Relaxed structures: MgGeAs2

In MgGeAs2, a fraction x of the Mg atoms was replaced by Zn. Every composition used one cell of 8 atoms with 2 of these sites, and the atoms and the lattice relaxed.

MgGeAs2 (I-42d), relaxed in LDA (VASP):
{"group": "I-42d", "cell": {"a": 5.923, "c": 11.02}, "sites": [["As", "8d", 0.227, 0.75, 0.625], ["Ge", "4b", 0, 0, 0.5], ["Mg", "4a", 0, 0, 0]]}

MgGeAs2 (I-42d), relaxed in r2SCAN-L (VASP):
{"group": "I-42d", "cell": {"a": 5.941, "c": 11.182}, "sites": [["As", "8d", 0.2283, 0.75, 0.625], ["Ge", "4b", 0, 0, 0.5], ["Mg", "4a", 0, 0, 0]]}

MgGeAs2 (I-42d), relaxed in HSEsol (our DFT code):
{"group": "I-42d", "cell": {"a": 5.934, "c": 10.978}, "sites": [["As", "8d", 0.2233, 0.75, 0.625], ["Ge", "4b", 0, 0, 0.5], ["Mg", "4a", 0, 0, 0]]}

MgGeAs2 (I-42d), relaxed in PBEsol+D3(BJ) (SIESTA):
{"group": "I-42d", "cell": {"a": 5.948, "c": 11.002}, "sites": [["As", "8d", 0.2275, 0.75, 0.625], ["Ge", "4b", 0, 0, 0.5], ["Mg", "4a", 0, 0, 0]]}

MgZnGe2As4 (I-4), relaxed in LDA (VASP):
{"group": "I-4", "cell": {"a": 5.745, "c": 11.177}, "sites": [["As", "8g", 0.2405, 0.2409, 0.3711], ["Ge", "2b", 0, 0, 0.5], ["Ge", "2d", 0, 0.5, 0.75], ["Mg", "2a", 0, 0, 0], ["Zn", "2c", 0, 0.5, 0.25]]}

MgZnGe2As4 (I-4), relaxed in r2SCAN-L (VASP):
{"group": "I-4", "cell": {"a": 5.806, "c": 11.279}, "sites": [["As", "8g", 0.2393, 0.7575, 0.628], ["Ge", "2b", 0, 0, 0.5], ["Ge", "2d", 0, 0.5, 0.75], ["Mg", "2a", 0, 0, 0], ["Zn", "2c", 0, 0.5, 0.25]]}

MgZnGe2As4 (I-4), relaxed in LAK (VASP):
{"group": "I-4", "cell": {"a": 5.878, "c": 11.427}, "sites": [["As", "8g", 0.2382, 0.7567, 0.6277], ["Ge", "2b", 0, 0, 0.5], ["Ge", "2d", 0, 0.5, 0.75], ["Mg", "2a", 0, 0, 0], ["Zn", "2c", 0, 0.5, 0.25]]}

MgZnGe2As4 (I-4), relaxed in HSEsol (our DFT code):
{"group": "I-4", "cell": {"a": 5.768, "c": 11.129}, "sites": [["As", "8g", 0.2357, 0.7583, 0.6285], ["Ge", "2b", 0, 0, 0.5], ["Ge", "2d", 0, 0.5, 0.75], ["Mg", "2a", 0, 0, 0], ["Zn", "2c", 0, 0.5, 0.25]]}

MgZnGe2As4 (I-4), relaxed in PBEsol+D3(BJ) (SIESTA):
{"group": "I-4", "cell": {"a": 5.763, "c": 11.178}, "sites": [["As", "8g", 0.2408, 0.2409, 0.3712], ["Ge", "2b", 0, 0, 0.5], ["Ge", "2d", 0, 0.5, 0.75], ["Mg", "2a", 0, 0, 0], ["Zn", "2c", 0, 0.5, 0.25]]}

ZnGeAs2 (I-42d), relaxed in r2SCAN-L (VASP):
{"group": "I-42d", "cell": {"a": 5.696, "c": 11.252}, "sites": [["As", "8d", 0.2497, 0.75, 0.625], ["Ge", "4b", 0, 0, 0.5], ["Zn", "4a", 0, 0, 0]]}

ZnGeAs2 (I-42d), relaxed in LAK (VASP):
{"group": "I-42d", "cell": {"a": 5.775, "c": 11.396}, "sites": [["As", "8d", 0.2477, 0.75, 0.625], ["Ge", "4b", 0, 0, 0.5], ["Zn", "4a", 0, 0, 0]]}

ZnGeAs2 (I-42d), relaxed in PBEsol+D3(BJ) (SIESTA):
{"group": "I-42d", "cell": {"a": 5.632, "c": 11.168}, "sites": [["As", "8d", 0.2472, 0.75, 0.125], ["Ge", "4b", 0, 0, 0.5], ["Zn", "4a", 0, 0, 0]]}
